CuMoSe3Te (Pm)

CuMoSe3Te was modelled from SnMoSe3Te (Pm; itself made from MoSe2 by substitution) by replacing Sn by Pb, then replacing Pb by Cu.

VASP relaxed the cell in rev-vdW-DF2, with PBE PAW potentials (Cu, Se, Mo_sv, Te), a 500 eV cutoff, Gaussian smearing of 0.1 eV. That geometry also served for the hybrid HSE06 (VASP).

Computing times, on virtual CPUs of a shared Intel Xeon server
Method | k-points | One run
rev-vdW-DF2 (VASP) | 6×11×7 | not given
r2SCAN+rVV10 (VASP) | 6×11×7 | not given
HSE06 (VASP) | 6×10×6 | not given
PBEsol+DMFT (w2dynamics) | 10×6×6 | 22 min on 8 CPUs
One run is the wall time to compute the 6-atom cell from scratch, at fixed geometry with those k-points, plus any analysis of its bands, orbitals and charges, which differs between methods. HSE06 (VASP) takes its exact exchange from every second k-point along each axis. DMFT's k-points and times are for primitive cells, which can have fewer atoms, and one run covers its bands and all the iterations of its loop.

The cell's proportions changed by 22% as it relaxed. HSE06 tends to make a metal's bands too wide and its moments too large, so a GGA is often nearer to measurement. The density of states is a broadened average over interpolated bands, and can be 20% or more from the value at the Fermi level itself.

Monoclinic, Pm (No. 6), with a = 6.175 Å, b = 3.455 Å, c = 6.263 Å, β = 102.0°
Se 1a (0.305, 0, 0.452), 1a (0.766, 0, 0.214), 1b (0.700, 1/2, 0.699)
Mo 1a (0.964, 0, 0.612)
Cu 1b (0.048, 1/2, 0.274)
Te 1b (0.218, 1/2, 0.917)

Formation energy (eV/atom): rev-vdW-DF2 gives −0.142
Volume per atom (Å³): rev-vdW-DF2 gives 21.78
Density of states at E_F (states/eV per atom): rev-vdW-DF2 gives 0.63, HSE06 gives 0.44

It has no band gap in rev-vdW-DF2, and the states at the Fermi level are mainly Mo d and Se p. It has none in HSE06 either. Dynamical mean-field theory (PBEsol+DMFT in w2dynamics; U = 9.4 eV and J = 0.98 eV on Cu d; U = 3.2 eV and J = 0.53 eV on Mo d; a static U of 3 eV on Se p and 2 eV on Te p) describes the paramagnet at 600 K. Such results depend on U and J, and some true Mott insulators stay metals. The paramagnet is a Fermi liquid. It has a mass enhancement of 1.1 and no large unscreened d moment.